Relaxed structures: GeSi4C4Sn

Biaxial strain was applied to GeSi4C4Sn in the (0001) plane. Positive strain is tensile. Indices refer to the conventional cell of the ordered crystal (P3m1). The atoms and the rest of the lattice relaxed, so that the only stress is the imposed one.

GeSi4C4Sn (P3m1), unstable to distortion according to a learned potential, relaxed in rev-vdW-DF2 (VASP):
{"group": "P3m1", "cell": {"a": 3.092, "c": 16.199}, "sites": [["C", "1a", 0, 0, 0.9764], ["C", "1b", "1/3", "2/3", 0.1319], ["C", "1b", "1/3", "2/3", 0.8215], ["C", "1c", "2/3", "1/3", 0.2879], ["Ge", "1a", 0, 0, 0.4808], ["Si", "1a", 0, 0, 0.3265], ["Si", "1a", 0, 0, 0.8581], ["Si", "1b", "1/3", "2/3", 0.0144], ["Si", "1c", "2/3", "1/3", 0.1703], ["Sn", "1b", "1/3", "2/3", 0.6822]]}

GeSi4C4Sn (P3m1), -0.75% biaxial strain in the (0001) plane, relaxed in rev-vdW-DF2 (VASP):
{"group": "P3m1", "cell": {"a": 3.069, "c": 16.217}, "sites": [["C", "1a", 0, 0, 0.9761], ["C", "1b", "1/3", "2/3", 0.1318], ["C", "1b", "1/3", "2/3", 0.8212], ["C", "1c", "2/3", "1/3", 0.2878], ["Ge", "1a", 0, 0, 0.4809], ["Si", "1a", 0, 0, 0.3267], ["Si", "1a", 0, 0, 0.8582], ["Si", "1b", "1/3", "2/3", 0.0145], ["Si", "1c", "2/3", "1/3", 0.1705], ["Sn", "1b", "1/3", "2/3", 0.6823]]}

GeSi4C4Sn (P3m1), +0.75% biaxial strain in the (0001) plane, relaxed in rev-vdW-DF2 (VASP):
{"group": "P3m1", "cell": {"a": 3.115, "c": 16.174}, "sites": [["C", "1a", 0, 0, 0.9765], ["C", "1b", "1/3", "2/3", 0.1321], ["C", "1b", "1/3", "2/3", 0.8217], ["C", "1c", "2/3", "1/3", 0.288], ["Ge", "1a", 0, 0, 0.481], ["Si", "1a", 0, 0, 0.3264], ["Si", "1a", 0, 0, 0.858], ["Si", "1b", "1/3", "2/3", 0.0143], ["Si", "1c", "2/3", "1/3", 0.1702], ["Sn", "1b", "1/3", "2/3", 0.6819]]}

GeSi4C4Sn (P3m1), +1.5% biaxial strain in the (0001) plane, relaxed in rev-vdW-DF2 (VASP) (doubtful):
{"group": "P3m1", "cell": {"a": 3.138, "c": 16.138}, "sites": [["C", "1a", 0, 0, 0.9766], ["C", "1b", "1/3", "2/3", 0.1323], ["C", "1b", "1/3", "2/3", 0.8217], ["C", "1c", "2/3", "1/3", 0.2883], ["Ge", "1a", 0, 0, 0.4814], ["Si", "1a", 0, 0, 0.3264], ["Si", "1a", 0, 0, 0.8577], ["Si", "1b", "1/3", "2/3", 0.0141], ["Si", "1c", "2/3", "1/3", 0.1701], ["Sn", "1b", "1/3", "2/3", 0.6813]]}

GeSi4C4Sn (P3m1), +1.5% biaxial strain in the (0001) plane, other dimensions held, relaxed in rev-vdW-DF2 (VASP):
{"group": "P3m1", "cell": {"a": 3.138, "c": 16.199}, "sites": [["C", "1a", 0, 0, 0.9769], ["C", "1b", "1/3", "2/3", 0.1321], ["C", "1b", "1/3", "2/3", 0.8225], ["C", "1c", "2/3", "1/3", 0.2876], ["Ge", "1a", 0, 0, 0.48], ["Si", "1a", 0, 0, 0.3256], ["Si", "1a", 0, 0, 0.8584], ["Si", "1b", "1/3", "2/3", 0.0143], ["Si", "1c", "2/3", "1/3", 0.1698], ["Sn", "1b", "1/3", "2/3", 0.6828]]}
